Relaxed structures: AlVSe4

In AlVSe4, every Se atom was replaced by S or Te. Each began in the structure of AlVSe4, and the atoms and the lattice relaxed within its symmetry.

AlVS4 (I-4), held on the lattice of AlVSe4, relaxed in PBEsol (VASP):
{"group": "I-4", "cell": {"a": 5.459, "c": 10.134}, "sites": [["Al", "2a", 0, 0, 0], ["S", "8g", 0.2205, 0.2591, 0.1304], ["V", "2c", 0, 0.5, 0.25]]}
